GdOs4Sn6 (I-42m)

The starting structure is that of SmRu4Sn6 (I-42m), with Sm replaced by Gd, and Ru replaced by Os.

Method
VASP relaxed the atoms and the lattice in PBE+U, with PBE PAW potentials (Sn_d, Gd, Os), a 520 eV cutoff, Gaussian smearing of 0.1 eV, U = 6 eV on Gd f and 5×5×5 k-points along the computed cell's own vectors. The spins are collinear and spin–orbit coupling is left out, so no moment has an orbital part. An atom's moment is the part within a sphere round it, so the atoms' moments needn't add up to the cell's. In a test, a search of spin orders like the one below ended with antiparallel spins for three in four known antiferromagnets, and with parallel ones for seven in eight ferromagnets.

Computing times, on virtual CPUs of a shared server
Method | k-points | Work | Runs | Total CPU time
PBE+U (VASP) | 5×5×5 | 1 cell of 22 atoms, relaxed | 8 | 27 h
A total includes any relaxation, mostly from another method's geometry, and further runs for band edges, spin states, other properties or references, whose cells and meshes can differ.

The PBE+U formation energy is against the pure elements, each relaxed by the same method, and has no fitted corrections. In a test on known compounds, such values lay typically 0.05 eV per atom from measured enthalpies, and over 0.18 in one case of ten. It doesn't show whether the crystal is stable against other compounds.

Structure
The crystal is tetragonal (I-42m). Its 22-atom cell in JSON:
{"lattice_angstrom": [[0.0, -6.9355, 0.0], [-3.4677, -3.4677, 4.9972], [-10.4032, 3.4677, -4.9972]], "species": ["Sn", "Sn", "Sn", "Sn", "Sn", "Sn", "Sn", "Sn", "Sn", "Sn", "Sn", "Sn", "Gd", "Gd", "Os", "Os", "Os", "Os", "Os", "Os", "Os", "Os"], "fractional": [[0.5, 0.0, 0.0], [0.5299, 0.5274, 0.9426], [0.1147, 0.9726, 0.5574], [0.4701, 0.1502, 0.735], [0.8853, 0.3498, 0.765], [0.0, 0.75, 0.75], [0.5, 0.5, 0.5], [0.5299, 0.0274, 0.4426], [0.1147, 0.4726, 0.0574], [0.4701, 0.6502, 0.235], [0.8853, 0.8498, 0.265], [0.0, 0.25, 0.25], [0.0, 0.0, 0.0], [0.0, 0.5, 0.5], [0.5918, 0.7825, 0.6257], [0.2513, 0.9528, 0.7959], [0.4082, 0.5472, 0.7041], [0.7487, 0.7175, 0.8743], [0.5918, 0.2825, 0.1257], [0.2513, 0.4528, 0.2959], [0.4082, 0.0472, 0.2041], [0.7487, 0.2175, 0.3743]]}

Spin moments in μB, in the same order of atoms:
PBE+U: 0.00 0.00 0.00 0.00 0.00 0.00 0.00 0.00 0.00 0.00 0.00 0.00 6.91 −6.91 0.02 −0.04 0.04 −0.02 −0.02 0.04 −0.04 0.02

Results
Property | Method and value
Net spin moment of the 22-atom cell | PBE+U gives 0.00 μB
Formation energy | PBE+U gives −0.055 eV/atom
Volume | PBE+U gives 21.85 Å³ per atom

In PBE+U the state given has antiparallel spins that cancel, and no gap or one of under 0.1 eV. Its spins started with sizes of 7 μB on Gd. The cell was doubled to hold this order. The crystal was first relaxed from a start with parallel spins, and two other patterns of signs were then tried at that geometry. The lower lay 1 meV per atom of Gd below the first state, so it was relaxed in its turn and is the one given. The first had parallel spins, with a net moment of 14.35 μB for this cell. So small a difference leaves the true order open. The relaxation kept the symmetry of the atoms and their starting spins. Any distortions of under 0.02 Å were then averaged out.